In7P3As4 (R3m)

In7P3As4 was built from Ga7P3As4 (R3m; itself made from GaAs by substitution) by replacing Ga by In.

How was it computed?
r2SCAN: meta-GGA DFT, gave the structure
HSE06: hybrid DFT, at the r2SCAN geometry

Computing times, on virtual CPUs of a shared AMD EPYC server
Method | k-points | One run
r2SCAN | 7×7×7 | 2 min on 2 CPUs
r2SCAN+rVV10 | 7×7×7 | 86 s on 2 CPUs
HISS | 4×4×4 | 87 s on 6 CPUs
HSE06 | 4×4×4 | 1.8 min on 6 CPUs
One run is the wall time to compute the 14-atom cell from scratch, at fixed geometry with those k-points, plus any analysis of its bands, orbitals and charges, which differs between methods. Semilocal runs correct the energies, forces and stresses of HSE06 for a coarse k-mesh, and a single run's time leaves them out.

The formation energy's elemental references include orthorhombic P. For the thermal conductivity, force constants were fitted to randomly displaced supercells, with k-meshes of their own, for the phonons' Boltzmann equation with three-phonon, four-phonon and isotope scattering. The crystal is perfect, ordered and at its 0 K volume, and conduction and scattering by electrons are left out. With r2SCAN or PBEsol, half of about 90 measured crystals came within a fifth and nine in ten within a factor of 2, not counting the softest and most anharmonic, for which no value is given. Where a gap was too narrow for Born charges, long-range dipole forces are left out, which in tests changed a value by up to about 10%. A random alloy can conduct several times less than an ordered one, and tens of times less if its masses differ widely. A learned potential lacks long-range dipole forces, and is typically 10 to 25% from DFT. The HSE06 k-mesh is coarse, which can put its gap about 0.05 eV off.

Where are the atoms?
The crystal is trigonal (R3m). Its primitive cell in extended XYZ format, in Å:
14
Lattice="2.1288 3.6873 0 -2.1288 3.6873 0 0 -2.4582 24.3411" pbc="T T T"
P 0 2.458 14.669
P 0 4.916 11.295
P 0 0 7.92
In 0 4.916 24.34
In 0 0 20.784
In 0 2.458 17.229
In 0 4.916 13.858
In 0 0 10.484
In 0 2.458 7.111
In 0 4.916 3.554
As 0 4.916 21.7
As 0 0 18.146
As 0 2.458 4.469
As 0 4.916 0.914

What does the calculation predict?
Method | Band gap (eV) | Formation energy (eV/atom) | Volume per atom (Å³) | Mean lattice thermal conductivity at 300 K (W/(m K))
r2SCAN | 0.34 | −0.379 | 27.30 | 21.7
HSE06 | 0.65 | n/a | n/a | n/a

In r2SCAN the valence edge is mainly As p; the conduction edge is mainly In s and As s. The machine-learned potential PET-OMAD-S disagrees on the formation energy, giving −0.194 eV/atom. PBEsol in a DFT program disagrees on the formation energy, giving −0.194 eV/atom.

What is known of its stability?
At 0 K, r2SCAN finds no imaginary vibration at the zone centre.